Computed properties of CsZnAs (P63/mmc)

CsZnAs was modelled from KZnAs (P63/mmc) by replacing K by Cs.

How was it computed?
HSE06: hybrid DFT (VASP), gave the structure
r2SCAN: meta-GGA DFT (VASP), relaxed for itself
PET-OMat-S: machine-learned potential, relaxed for itself

Computing times, on virtual CPUs of a shared Intel Xeon server
Method | k-points | One run
HSE06 (VASP) | 5×5×2 | not given
r2SCAN (VASP) | 7×7×3 | not given
r2SCAN+D3(BJ) (GPAW) | 7×7×3 | 2.1 min on 2 CPUs
r2SCANh (VASP) | 4×4×2 | not given
PET-OMat-S | n/a | under 1 s on 1 CPU
One run is the wall time to compute the 6-atom cell from scratch, at fixed geometry with those k-points, plus any analysis of its bands, orbitals and charges, which differs between methods. Semilocal runs correct the energies, forces and stresses of HSE06 (VASP) and r2SCANh (VASP) for a coarse k-mesh, and a single run's time leaves them out.

Where are the atoms?
The crystal is hexagonal (P63/mmc). Its primitive cell in fractional coordinates:
a, b, c = 4.281, 4.281, 11.815 Å; α, β, γ = 90°, 90°, 120°
Cs 0 0 0
Cs 0 0 0.5
Zn 0.3333 0.6667 0.25
Zn 0.6667 0.3333 0.75
As 0.3333 0.6667 0.75
As 0.6667 0.3333 0.25

What is known of its stability?
At 0 K, PBEsol in the program Quantum ESPRESSO finds no imaginary vibration at the zone centre.

What does the calculation predict?
Property | Method and value
Band gap (eV) | HSE06 gives 1.02, r2SCAN gives 0.75
Formation energy (eV/atom) | HSE06 gives −0.513, r2SCAN gives −0.565, PET-OMat-S gives −0.429
Volume per atom (Å³) | HSE06 gives 31.26, r2SCAN gives 30.76, PET-OMat-S gives 32.10
Bulk modulus (GPa) | PET-OMat-S gives 26
Harmonic-mean hole mass (m_e) | r2SCAN gives 0.13

In HSE06 the gap is direct; the valence edge is mainly As p; the conduction edge is mainly As s and Zn s. GAM typically makes a semiconductor's gap 0.7 eV too narrow. GAM in the program VASP disagrees on the band gap, giving 0.02 eV. All-electron PBEsol in the program Elk disagrees on the band gap, giving 0.21 eV.